Sc3Ag2Zn3 (P-62m)

This crystal was built from Sc3Pd2Zn3 (P-62m) by replacing Pd by Ag.

Our DFT code relaxed the cell in r2SCAN, with our DFT code's soft PAW datasets, plane waves to 500 eV, Gaussian smearing of 0.1 eV. A copy was also relaxed with the hybrid HSE06 (our DFT code), PBEsol (our DFT code) and the machine-learned potential PET-OMAD-S.

Computing times, on virtual CPUs of a shared AMD EPYC server
Method | k-points | One run
r2SCAN (our DFT code) | 6×6×10 | 79 s on 1 CPU
r2SCAN (GPAW) | 6×6×10 | not given
PBEsol (our DFT code) | 6×6×10 | 50 s on 1 CPU
r2SCAN+SOC (our DFT code) | 6×6×10 | 3.1 min on 2 CPUs
TM (VASP) | 6×6×10 | not given
HSE06 (our DFT code) | 5×5×8 | 1.7 min on 4 CPUs
HSE12s (our DFT code) | 5×5×8 | 1.7 min on 4 CPUs
PET-OMAD-S | n/a | under 1 s on 1 CPU
One run is the wall time to compute the 8-atom cell from scratch, at fixed geometry with those k-points, plus any analysis of its bands, orbitals and charges, which differs between methods.

A machine-learned potential finds that this structure, once disturbed, distorts and gains at least 57 meV per atom. HSE06 tends to make a metal's bands too wide and its moments too large, so a GGA is often nearer to measurement. The density of states is a broadened average over interpolated bands, and can be 20% or more from the value at the Fermi level itself.

The crystal is hexagonal (P-62m). Its primitive cell in extended XYZ format, in Å:
8
Lattice="6.8796 0 0 -3.4398 5.9579 0 0 0 3.699" pbc="T T T"
Sc 2.668 0 0
Sc 2.106 3.647 0
Sc -1.334 2.311 0
Zn 5.332 0 1.85
Zn 0.774 1.34 1.85
Zn -2.666 4.618 1.85
Ag 0 3.972 1.85
Ag 3.44 1.986 1.85

Formation energy (eV/atom): r2SCAN gives −0.223, HSE06 gives −0.209, PBEsol gives −0.223, PET-OMAD-S gives −0.223
Volume per atom (Å³): r2SCAN gives 18.95, HSE06 gives 19.43, PBEsol gives 18.47, PET-OMAD-S gives 18.40
Bulk modulus (GPa): PBEsol gives 84, PET-OMAD-S gives 82
Density of states at E_F (states/eV per atom): r2SCAN gives 0.80, HSE06 gives 0.66, PBEsol gives 0.87
Highest phonon at Γ (cm⁻¹): PBEsol gives 223, PET-OMAD-S gives 237

It has no band gap in r2SCAN. It has none in HSE06 or HSE12s either.

At 0 K, PBEsol finds no imaginary vibration at the zone centre, though PET-OMAD-S finds it unstable, with imaginary vibration in a supercell of 64 atoms (down to 83i cm⁻¹).